Crystal record: Pt2PdTe3Se3 (P31m)

Pt2PdTe3Se3 was built from Pt2PdTe6 (P-31m) by replacing 50% of the Te by Se in an ordered pattern.

The geometry is from r2SCAN+D3(BJ) (our DFT code, 500 eV cutoff) under symmetry constraints. Values from the hybrid HSE06+D3(BJ) (our DFT code) and rVV10 (our DFT code) follow a separate relaxation.

Computing times, on virtual CPUs of a shared AMD EPYC server
Method | k-points | One run
r2SCAN+D3(BJ) (our DFT code) | 5×5×6 | 68 s on 1 CPU
r2SCAN+D3(BJ) (VASP) | 5×5×6 | not given
rVV10 (our DFT code) | 5×5×6 | 60 s on 1 CPU
r2SCAN (VASP) | 5×5×6 | not given
MN15-L (VASP) | 5×5×6 | not given
HSE06+D3(BJ) (our DFT code) | 5×5×6 | 81 s on 6 CPUs
One run is the wall time to compute the 9-atom cell from scratch, at fixed geometry with those k-points, plus any analysis of its bands, orbitals and charges, which differs between methods.

HSE06+D3(BJ) (our DFT code): In tests on layered crystals, this functional made a layer's own lattice about 1% too small, and put the layers about 3% too close. HSE06+D3(BJ) tends to make a metal's bands too wide and its moments too large, so a GGA is often nearer to measurement. The density of states is a broadened average over interpolated bands, and can be 20% or more from the value at the Fermi level itself.

The crystal is trigonal (P31m). Its primitive cell in POSCAR format:
Pt2PdTe3Se3
1.0
6.7651 0 0
-3.3825 5.8587 0
0 0 5.0557
Pd Se Te Pt
1 3 3 2
Direct
0 0 0.0116
0.3383 0 0.2581
0 0.3383 0.2581
0.6617 0.6617 0.2581
0.6656 0 0.7333
0 0.6656 0.7333
0.3344 0.3344 0.7333
0.3333 0.6667 0.0071
0.6667 0.3333 0.0071

Method | Formation energy (eV/atom) | Volume per atom (Å³) | Density of states within 0.4 eV of E_F (states/eV per atom)
r2SCAN+D3(BJ) | −0.394 | 22.26 | 0.32
HSE06+D3(BJ) | −0.455 | 20.78 | 0.24
rVV10 | −0.323 | 23.78 | 0.37

It has no band gap in r2SCAN+D3(BJ). It has none in HSE06+D3(BJ) either.

Its r2SCAN+D3(BJ) energy of mixing from Pt2PdTe6 and Pt2PdSe6 in the P-31m structure is +8 meV/atom.